Relaxed structures: CoPt

In CoPt, every Co atom was replaced by Al, Cu or W. Each began in the structure of CoPt, and the atoms and the lattice relaxed within its symmetry.

CoPt (Pmma), spin-polarized, not the ground state, relaxed in HISS:
{"group": "Pmma", "cell": {"a": 4.421, "b": 2.778, "c": 4.643}, "sites": [["Co", "2e", 0.25, 0, 0.1807], ["Pt", "2f", 0.25, 0.5, 0.6872]]}

AlPt (Pmma), relaxed in r2SCAN:
{"group": "Pmma", "cell": {"a": 4.484, "b": 2.794, "c": 4.601}, "sites": [["Al", "2e", 0.25, 0, 0.2137], ["Pt", "2f", 0.25, 0.5, 0.7142]]}

AlPt (Pmma), relaxed in PBEsol:
{"group": "Pmma", "cell": {"a": 4.476, "b": 2.785, "c": 4.596}, "sites": [["Al", "2e", 0.25, 0, 0.2136], ["Pt", "2f", 0.25, 0.5, 0.7134]]}

AlPt (Pmma), relaxed in HISS:
{"group": "Pmma", "cell": {"a": 4.487, "b": 2.787, "c": 4.562}, "sites": [["Al", "2e", 0.25, 0, 0.2191], ["Pt", "2f", 0.25, 0.5, 0.7177]]}

AlPt (Pmma), relaxed in HSE06:
{"group": "Pmma", "cell": {"a": 4.5, "b": 2.793, "c": 4.577}, "sites": [["Al", "2e", 0.25, 0, 0.2183], ["Pt", "2f", 0.25, 0.5, 0.7172]]}

CuPt (Pmma), relaxed in r2SCAN:
{"group": "Pmma", "cell": {"a": 4.36, "b": 2.776, "c": 4.449}, "sites": [["Cu", "2e", 0.25, 0, 0.1909], ["Pt", "2f", 0.25, 0.5, 0.6967]]}

CuPt (Pmma), relaxed in HISS:
{"group": "Pmma", "cell": {"a": 4.373, "b": 2.767, "c": 4.47}, "sites": [["Cu", "2e", 0.25, 0, 0.1877], ["Pt", "2f", 0.25, 0.5, 0.6923]]}

WPt (Pmma), relaxed in HISS:
{"group": "Pmma", "cell": {"a": 4.451, "b": 2.715, "c": 4.953}, "sites": [["Pt", "2f", 0.25, 0.5, 0.6608], ["W", "2e", 0.25, 0, 0.1616]]}

AlPt (Pmma), held on the lattice of CoPt, relaxed in r2SCAN:
{"group": "Pmma", "cell": {"a": 4.303, "b": 2.698, "c": 4.63}, "sites": [["Al", "2e", 0.25, 0, 0.2012], ["Pt", "2f", 0.25, 0.5, 0.7059]]}

AlPt (Pmma), held on the lattice of CoPt, relaxed in PBEsol:
{"group": "Pmma", "cell": {"a": 4.28, "b": 2.669, "c": 4.531}, "sites": [["Al", "2e", 0.25, 0, 0.2025], ["Pt", "2f", 0.25, 0.5, 0.7062]]}

AlPt (Pmma), held on the lattice of CoPt, relaxed in HISS:
{"group": "Pmma", "cell": {"a": 4.422, "b": 2.778, "c": 4.642}, "sites": [["Al", "2e", 0.25, 0, 0.2109], ["Pt", "2f", 0.25, 0.5, 0.7107]]}

AlPt (Pmma), held on the lattice of CoPt, relaxed in HSE06:
{"group": "Pmma", "cell": {"a": 4.405, "b": 2.757, "c": 4.669}, "sites": [["Al", "2e", 0.25, 0, 0.2076], ["Pt", "2f", 0.25, 0.5, 0.7091]]}
